Crystal record: Cr3Mn3Ag4O12 (F222)

The starting structure is that of Li4Cr3Mn3O12 (F222), with Li replaced by Ag.

VASP relaxed the atoms and the lattice in PBE+U, with PBE PAW potentials (O, Cr_pv, Mn_pv, Ag), a 520 eV cutoff, Gaussian smearing of 0.05 eV, U = 3.7 eV on Cr d, U = 3.9 eV on Mn d and 5×5×5 k-points along the computed cell's own vectors. r2SCAN was run once at that geometry, with no U, from the same starting spins. Its potential for Cr has the 3p shell in the core. The spins are collinear and spin–orbit coupling is left out, so no moment has an orbital part. An atom's moment is the part within a sphere round it, so the atoms' moments needn't add up to the cell's. In a test, such moments on V to Ni lay typically 0.2 to 0.4 μB from measured ordered moments. In a test, a search of spin orders like the one below ended with antiparallel spins for three in four known antiferromagnets, and with parallel ones for seven in eight ferromagnets.

Computing times, on virtual CPUs of a shared server
Method | k-points | Work | Runs | Total CPU time
PBE+U (VASP) | 5×5×5 | 1 cell of 22 atoms, relaxed | 7 | 7.9 h
r2SCAN (VASP) | 5×5×5 | 1 cell of 22 atoms, fixed geometry | 1 | 98 min
A total includes any relaxation, mostly from another method's geometry, and further runs for band edges, spin states, other properties or references, whose cells and meshes can differ.

In a metal, r2SCAN tends to overstate moments. The PBE+U formation energy is against the pure elements, each relaxed by the same method but with no U on Cr or Mn. It includes the fitted corrections of Wang et al. (2021) that the Materials Project uses: −0.687 eV for each O, −1.999 eV for each Cr and −1.668 eV for each Mn. In a test on known compounds, such values lay typically 0.05 eV per atom from measured enthalpies, and over 0.18 in one case of ten. It doesn't show whether the crystal is stable against other compounds.

Net spin moment of the 22-atom cell: PBE+U gives 22.08 μB, r2SCAN gives 21.18 μB
Formation energy: PBE+U gives −1.417 eV/atom
Volume: PBE+U gives 12.07 Å³ per atom

In PBE+U the state given has parallel spins, and no gap or one of under 0.1 eV. Its spins started with sizes of 4 μB on Cr and 5 μB on Mn. The crystal was first relaxed from a start with parallel spins, and two other patterns of signs were then tried at that geometry. The first state is the one given. The nearest other had antiparallel spins that don't cancel, with a net moment of 4.61 μB for this cell, and lay 17 meV per atom of Cr or Mn above it. An order that wasn't tried may lie lower. The relaxation kept the symmetry of the atoms and their starting spins. Any distortions of under 0.02 Å were then averaged out. r2SCAN reached another spin state than PBE+U did.

The crystal is orthorhombic (F222). Its 22-atom cell in fractional coordinates:
a, b, c = 5.722, 5.722, 9.519 Å; α, β, γ = 99.73°, 80.27°, 64.04°
O 0.7644 0.7644 0
O 0.5518 0.8809 0.3312
O 0.6353 0.278 0.1628
O 0.8809 0.5518 0.6688
O 0.8848 0.2019 0.8372
O 0.2019 0.8848 0.1628
O 0.9594 0.9594 0.5
O 0.117 0.4503 0.3312
O 0.2356 0.2356 0
O 0.278 0.6353 0.8372
O 0.4503 0.117 0.6688
O 0.5406 0.5406 0.5
Cr 0.0867 0.4133 0.8267
Cr 0.4133 0.0867 0.1733
Cr 0.75 0.75 0.5
Mn 0 0 0
Mn 0.3407 0.6593 0.3187
Mn 0.6593 0.3407 0.6813
Ag 0.1685 0.8315 0.663
Ag 0.8315 0.1685 0.337
Ag 0.5821 0.9179 0.8358
Ag 0.9179 0.5821 0.1642

Spin moments in μB, in the same order of atoms:
PBE+U: −0.01 −0.08 −0.07 −0.08 −0.07 −0.07 −0.04 −0.08 −0.01 −0.07 −0.08 −0.04 2.99 2.99 3.03 4.33 4.40 4.40 −0.04 −0.04 0.01 0.01
r2SCAN: −0.01 −0.07 −0.04 −0.07 −0.04 −0.04 −0.04 −0.07 −0.01 −0.04 −0.07 −0.04 2.91 2.91 2.97 4.15 4.16 4.16 −0.09 −0.09 −0.04 −0.04